Relaxed structures: NaPt2

In NaPt2, one Na atom in 8 was replaced by Ti or Sr. All runs used one cell of 24 atoms, in which the atoms and the lattice relaxed.

Ti substituting for Na in NaPt2 (Fd-3m), 1 in 8, spin-polarized, relaxed in PBE (VASP):
{"group": "P-43m", "cell": {"a": 7.554}, "sites": [["Na", "3d", 0, 0, 0.5], ["Na", "4e", 0.2447, 0.2447, 0.7553], ["Pt", "4e", 0.1263, 0.1263, 0.1263], ["Pt", "12i", 0.1318, 0.3787, 0.3787], ["Ti", "1b", 0.5, 0.5, 0.5]]}

Sr substituting for Na in NaPt2 (Fd-3m), 1 in 8, relaxed in PBE (VASP):
{"group": "P-43m", "cell": {"a": 7.616}, "sites": [["Na", "3d", 0, 0, 0.5], ["Na", "4e", 0.2443, 0.2443, 0.7557], ["Pt", "4e", 0.1247, 0.1247, 0.1247], ["Pt", "12i", 0.1227, 0.3738, 0.3738], ["Sr", "1b", 0.5, 0.5, 0.5]]}
